Relaxed structures: BaSrSi

In BaSrSi, one Ba atom in 8 was replaced by Ca, Rb or Y. All runs used one cell of 24 atoms, in which the atoms and the lattice relaxed.

BaSrSi (Pnma), relaxed in r2SCAN+D3(BJ):
{"group": "Pnma", "cell": {"a": 8.526, "b": 5.216, "c": 9.561}, "sites": [["Ba", "4c", 0.0253, 0.25, 0.1761], ["Si", "4c", 0.2332, 0.75, 0.397], ["Sr", "4c", 0.1454, 0.25, 0.5792]]}

BaSrSi (Pnma), relaxed in PBE0:
{"group": "Pnma", "cell": {"a": 8.584, "b": 5.246, "c": 9.612}, "sites": [["Ba", "4c", 0.0251, 0.25, 0.1756], ["Si", "4c", 0.2334, 0.75, 0.3974], ["Sr", "4c", 0.1451, 0.25, 0.5785]]}

Ca substituting for Ba in BaSrSi (Pnma), 1 in 8, relaxed in r2SCAN:
24
Lattice="-8.4781 5.2292 -0.0021 8.4781 5.2292 0.0021 -0.0023 -5.2292 -9.614" pbc="T T T"
Sr -2.997 1.307 -8.852
Sr 5.419 1.307 -8.89
Si -6.225 1.307 -8.649
Si 2.197 1.307 -8.605
Ba -0.195 -1.352 -7.914
Ba -0.195 3.967 -7.914
Ba -4.426 3.902 -6.481
Ba 4.052 3.941 -6.479
Si 6.5 1.307 -5.805
Si -2.068 1.307 -5.691
Sr 1.229 1.307 -5.548
Sr 1.278 6.537 -5.549
Sr -1.259 -1.313 -4.027
Sr -1.259 3.927 -4.027
Si -6.46 3.891 -3.823
Si 2.019 3.953 -3.821
Ca -4.009 1.307 -3.233
Ba 4.446 1.307 -3.102
Ba 0.154 1.307 -1.689
Ba 0.251 6.537 -1.721
Si -2.258 3.908 -0.989
Si 6.22 3.935 -0.987
Sr -5.46 3.893 -0.788
Sr 3.018 3.951 -0.786

Ca substituting for Ba in BaSrSi (Pnma), 1 in 8, relaxed in PBEsol:
24
Lattice="-8.2963 5.1358 0.0018 8.2963 5.1358 -0.0018 0.0021 -5.1358 -9.5287" pbc="T T T"
Sr -2.919 1.284 -8.778
Sr 5.313 1.284 -8.817
Si -6.104 1.284 -8.545
Si 2.138 1.284 -8.514
Ba -0.2 -1.321 -7.84
Ba -0.2 3.889 -7.84
Ba -4.334 3.829 -6.423
Ba 3.962 3.875 -6.425
Si 6.346 1.284 -5.779
Si -2.031 1.284 -5.672
Sr 1.219 1.284 -5.493
Sr 1.257 6.42 -5.497
Sr -1.232 -1.287 -4.001
Sr -1.232 3.854 -4.001
Si -6.296 3.818 -3.766
Si 2 3.886 -3.768
Ca -3.935 1.284 -3.18
Ba 4.365 1.284 -3.077
Ba 0.156 1.284 -1.674
Ba 0.247 6.42 -1.707
Si -2.193 3.839 -1.004
Si 6.104 3.865 -1.006
Sr -5.352 3.831 -0.768
Sr 2.944 3.873 -0.77

Ca substituting for Ba in BaSrSi (Pnma), 1 in 8, relaxed in r2SCAN+D3(BJ):
24
Lattice="-8.402 5.196 -0.0001 8.402 5.196 0.0001 0 -5.196 -9.5635" pbc="T T T"
Sr -2.957 1.299 -8.802
Sr 5.377 1.299 -8.843
Si -6.168 1.299 -8.6
Si 2.174 1.299 -8.56
Ba -0.19 -1.341 -7.865
Ba -0.19 3.939 -7.865
Ba -4.381 3.878 -6.454
Ba 4.021 3.916 -6.454
Si 6.439 1.299 -5.778
Si -2.048 1.299 -5.663
Sr 1.228 1.299 -5.519
Sr 1.274 6.495 -5.525
Sr -1.252 -1.305 -4.005
Sr -1.252 3.903 -4.005
Si -6.392 3.863 -3.801
Si 2.01 3.931 -3.8
Ca -3.983 1.299 -3.202
Ba 4.404 1.299 -3.079
Ba 0.147 1.299 -1.688
Ba 0.244 6.495 -1.721
Si -2.235 3.882 -0.986
Si 6.167 3.912 -0.986
Sr -5.419 3.87 -0.781
Sr 2.983 3.923 -0.781

Ca substituting for Ba in BaSrSi (Pnma), 1 in 8, relaxed in PBE0:
24
Lattice="-8.4692 5.2249 -0.0015 8.4692 5.2249 0.0015 -0.0016 -5.2249 -9.6095" pbc="T T T"
Sr -2.99 1.306 -8.857
Sr 5.415 1.306 -8.89
Si -6.22 1.306 -8.642
Si 2.19 1.306 -8.603
Ba -0.188 -1.352 -7.908
Ba -0.188 3.964 -7.908
Ba -4.416 3.895 -6.478
Ba 4.053 3.942 -6.476
Si 6.488 1.306 -5.799
Si -2.061 1.306 -5.698
Sr 1.236 1.306 -5.542
Sr 1.278 6.531 -5.537
Sr -1.263 -1.309 -4.03
Sr -1.263 3.921 -4.03
Si -6.451 3.89 -3.821
Si 2.018 3.947 -3.82
Ca -4.009 1.306 -3.225
Ba 4.435 1.306 -3.101
Ba 0.149 1.306 -1.685
Ba 0.247 6.531 -1.723
Si -2.252 3.903 -0.988
Si 6.217 3.934 -0.986
Sr -5.457 3.89 -0.783
Sr 3.012 3.948 -0.781

Ca substituting for Ba in BaSrSi (Pnma), 1 in 8, relaxed in HSE06:
24
Lattice="-8.4748 5.2266 -0.0017 8.4748 5.2266 0.0017 -0.0018 -5.2266 -9.6233" pbc="T T T"
Sr -2.993 1.307 -8.871
Sr 5.417 1.307 -8.904
Si -6.225 1.307 -8.651
Si 2.191 1.307 -8.613
Ba -0.192 -1.352 -7.922
Ba -0.192 3.965 -7.922
Ba -4.422 3.896 -6.484
Ba 4.053 3.944 -6.483
Si 6.492 1.307 -5.811
Si -2.064 1.307 -5.71
Sr 1.236 1.307 -5.549
Sr 1.278 6.533 -5.544
Sr -1.262 -1.309 -4.038
Sr -1.262 3.922 -4.038
Si -6.454 3.891 -3.824
Si 2.021 3.949 -3.822
Ca -4.011 1.307 -3.231
Ba 4.441 1.307 -3.108
Ba 0.152 1.307 -1.685
Ba 0.249 6.533 -1.722
Si -2.253 3.904 -0.993
Si 6.222 3.935 -0.991
Sr -5.459 3.891 -0.782
Sr 3.015 3.948 -0.781

Rb substituting for Ba in BaSrSi (Pnma), 1 in 8, relaxed in r2SCAN:
24
Lattice="-8.6647 5.208 -0.0287 8.6647 5.208 0.0287 -0.0331 -5.208 -9.6643" pbc="T T T"
Sr -3.128 1.302 -8.935
Sr 5.575 1.302 -8.919
Si -6.378 1.302 -8.652
Si 2.327 1.302 -8.649
Ba -0.247 -1.284 -7.963
Ba -0.247 3.888 -7.963
Ba -4.581 3.873 -6.52
Ba 4.083 3.939 -6.492
Si -1.968 1.302 -5.989
Si 6.606 1.302 -5.81
Sr 1.228 1.302 -5.615
Sr 1.207 6.51 -5.531
Sr -1.319 -1.237 -4.067
Sr -1.319 3.841 -4.067
Si 1.921 3.835 -3.807
Si -6.744 3.977 -3.836
Rb -4.156 1.302 -3.143
Ba 4.539 1.302 -3.144
Ba 0.263 1.302 -1.678
Ba 0.213 6.51 -1.671
Si -2.264 3.956 -0.977
Si 6.4 3.856 -0.948
Sr -5.537 3.867 -0.813
Sr 3.128 3.945 -0.784

Rb substituting for Ba in BaSrSi (Pnma), 1 in 8, relaxed in PBEsol:
24
Lattice="-8.4915 5.116 -0.028 8.4915 5.116 0.028 -0.032 -5.116 -9.5657" pbc="T T T"
Sr -3.063 1.279 -8.849
Sr 5.475 1.279 -8.829
Si -6.267 1.279 -8.542
Si 2.269 1.279 -8.548
Ba -0.248 -1.261 -7.879
Ba -0.248 3.819 -7.879
Ba -4.499 3.803 -6.456
Ba 3.992 3.871 -6.428
Si -1.941 1.279 -5.943
Si 6.461 1.279 -5.77
Sr 1.214 1.279 -5.556
Sr 1.186 6.395 -5.468
Sr -1.298 -1.216 -4.034
Sr -1.298 3.774 -4.034
Si 1.895 3.765 -3.75
Si -6.596 3.909 -3.778
Rb -4.064 1.279 -3.11
Ba 4.455 1.279 -3.114
Ba 0.26 1.279 -1.662
Ba 0.217 6.395 -1.658
Si 6.29 3.787 -0.956
Si -2.202 3.887 -0.984
Sr -5.434 3.806 -0.795
Sr 3.057 3.868 -0.767

Rb substituting for Ba in BaSrSi (Pnma), 1 in 8, relaxed in r2SCAN+D3(BJ):
24
Lattice="-8.5901 5.175 -0.0286 8.5901 5.175 0.0286 -0.0328 -5.175 -9.611" pbc="T T T"
Sr -3.098 1.294 -8.885
Sr 5.531 1.294 -8.867
Si -6.327 1.294 -8.605
Si 2.301 1.294 -8.601
Ba -0.236 -1.278 -7.915
Ba -0.236 3.865 -7.915
Ba -4.536 3.847 -6.487
Ba 4.054 3.915 -6.459
Si -1.959 1.294 -5.951
Si 6.546 1.294 -5.78
Sr 1.222 1.294 -5.585
Sr 1.205 6.469 -5.501
Sr -1.315 -1.23 -4.043
Sr -1.315 3.818 -4.043
Si 1.909 3.812 -3.786
Si -6.681 3.95 -3.814
Rb -4.122 1.294 -3.117
Ba 4.493 1.294 -3.121
Ba 0.25 1.294 -1.673
Ba 0.211 6.469 -1.671
Si -2.241 3.929 -0.973
Si 6.349 3.833 -0.945
Sr -5.493 3.843 -0.811
Sr 3.097 3.92 -0.783

Rb substituting for Ba in BaSrSi (Pnma), 1 in 8, relaxed in HSE06:
24
Lattice="-8.6727 5.2094 -0.0296 8.6727 5.2094 0.0296 -0.0341 -5.2094 -9.6634" pbc="T T T"
Sr -3.125 1.302 -8.94
Sr 5.587 1.302 -8.926
Si -6.38 1.302 -8.65
Si 2.333 1.302 -8.638
Ba -0.254 -1.285 -7.953
Ba -0.254 3.89 -7.953
Ba -4.594 3.876 -6.531
Ba 4.079 3.938 -6.501
Si -1.962 1.302 -5.997
Si 6.615 1.302 -5.809
Sr 1.233 1.302 -5.605
Sr 1.212 6.512 -5.522
Sr -1.324 -1.237 -4.068
Sr -1.324 3.842 -4.068
Si 1.92 3.836 -3.807
Si -6.753 3.978 -3.836
Rb -4.156 1.302 -3.16
Ba 4.544 1.302 -3.145
Ba 0.266 1.302 -1.674
Ba 0.204 6.512 -1.663
Si -2.263 3.959 -0.974
Si 6.41 3.855 -0.945
Sr -5.548 3.863 -0.813
Sr 3.125 3.951 -0.783

Y substituting for Ba in BaSrSi (Pnma), 1 in 8, spin-polarized, relaxed in r2SCAN:
24
Lattice="-8.3376 5.1797 0.0236 8.3376 5.1797 -0.0236 0.0278 -5.1797 -9.7862" pbc="T T T"
Sr 5.329 1.295 -9.154
Sr -2.911 1.295 -8.993
Si -6.108 1.295 -8.846
Si 2.102 1.295 -8.568
Ba -0.139 -1.337 -8.088
Ba -0.139 3.927 -8.088
Ba 4.004 3.813 -6.648
Ba -4.334 3.956 -6.624
Si 6.382 1.295 -5.966
Sr 1.267 6.475 -5.757
Si -2.159 1.295 -5.64
Sr 1.172 1.295 -5.538
Sr -1.223 -1.357 -4.082
Sr -1.223 3.947 -4.082
Si -6.209 3.728 -3.868
Si 2.129 4.042 -3.891
Y -4.101 1.295 -3.399
Ba 4.39 1.295 -3.116
Ba 0.115 1.295 -1.701
Ba 0.371 6.475 -1.725
Si 6.162 3.88 -1.05
Si -2.175 3.889 -1.027
Sr -5.353 3.781 -0.779
Sr 2.984 3.988 -0.803

Y substituting for Ba in BaSrSi (Pnma), 1 in 8, spin-polarized, relaxed in PBEsol (doubtful):
24
Lattice="-8.1647 5.1092 0.0073 8.1647 5.1092 -0.0073 0.0085 -5.1092 -9.6222" pbc="T T T"
Sr -2.848 1.277 -8.85
Sr 5.218 1.277 -8.93
Si -6.015 1.277 -8.673
Si 2.044 1.277 -8.531
Ba -0.178 -1.338 -7.942
Ba -0.178 3.893 -7.942
Ba 3.916 3.807 -6.52
Ba -4.248 3.856 -6.513
Si 6.225 1.277 -5.856
Si -2.121 1.277 -5.566
Sr 1.251 6.387 -5.637
Sr 1.185 1.277 -5.494
Sr -1.194 -1.325 -4.021
Sr -1.194 3.88 -4.021
Si -6.061 3.675 -3.79
Si 2.104 3.989 -3.797
Y -3.974 1.277 -3.301
Ba 4.299 1.277 -3.071
Ba 0.1 1.277 -1.691
Ba 0.28 6.387 -1.723
Si -2.147 3.809 -1.032
Si 6.018 3.855 -1.039
Sr -5.271 3.79 -0.759
Sr 2.893 3.874 -0.766

Y substituting for Ba in BaSrSi (Pnma), 1 in 8, spin-polarized, relaxed in r2SCAN+D3(BJ):
24
Lattice="-8.2665 5.1464 0.0331 8.2665 5.1464 -0.0331 0.0389 -5.1464 -9.7227" pbc="T T T"
Sr 5.292 1.287 -9.091
Sr -2.858 1.287 -8.931
Si -6.04 1.287 -8.775
Si 2.081 1.287 -8.519
Ba -0.134 -1.332 -8.024
Ba -0.134 3.905 -8.024
Ba 3.975 3.797 -6.616
Ba -4.291 3.923 -6.583
Si 6.335 1.287 -5.941
Sr 1.277 6.433 -5.72
Si -2.133 1.287 -5.607
Sr 1.173 1.287 -5.502
Sr -1.205 -1.352 -4.057
Sr -1.205 3.925 -4.057
Si 2.115 4.008 -3.868
Si -6.152 3.711 -3.835
Y -4.035 1.287 -3.343
Ba 4.355 1.287 -3.098
Ba 0.118 1.287 -1.701
Ba 0.367 6.433 -1.725
Si 6.105 3.866 -1.061
Si -2.162 3.854 -1.028
Sr -5.321 3.761 -0.767
Sr 2.945 3.959 -0.8

Y substituting for Ba in BaSrSi (Pnma), 1 in 8, spin-polarized, relaxed in HSE06:
24
Lattice="-8.3363 5.1767 0.0318 8.3363 5.1767 -0.0318 0.0374 -5.1767 -9.7875" pbc="T T T"
Sr 5.336 1.294 -9.159
Sr -2.899 1.294 -9.007
Si -6.099 1.294 -8.83
Si 2.101 1.294 -8.578
Ba -0.126 -1.337 -8.095
Ba -0.126 3.925 -8.095
Ba 4.008 3.815 -6.644
Ba -4.328 3.95 -6.612
Si 6.384 1.294 -5.977
Sr 1.277 6.471 -5.744
Si -2.164 1.294 -5.637
Sr 1.183 1.294 -5.538
Sr -1.22 -1.357 -4.091
Sr -1.22 3.945 -4.091
Si -6.201 3.728 -3.858
Si 2.135 4.037 -3.89
Y -4.076 1.294 -3.375
Ba 4.392 1.294 -3.123
Ba 0.112 1.294 -1.697
Ba 0.373 6.471 -1.734
Si 6.158 3.889 -1.069
Si -2.178 3.876 -1.038
Sr -5.355 3.787 -0.769
Sr 2.981 3.978 -0.801
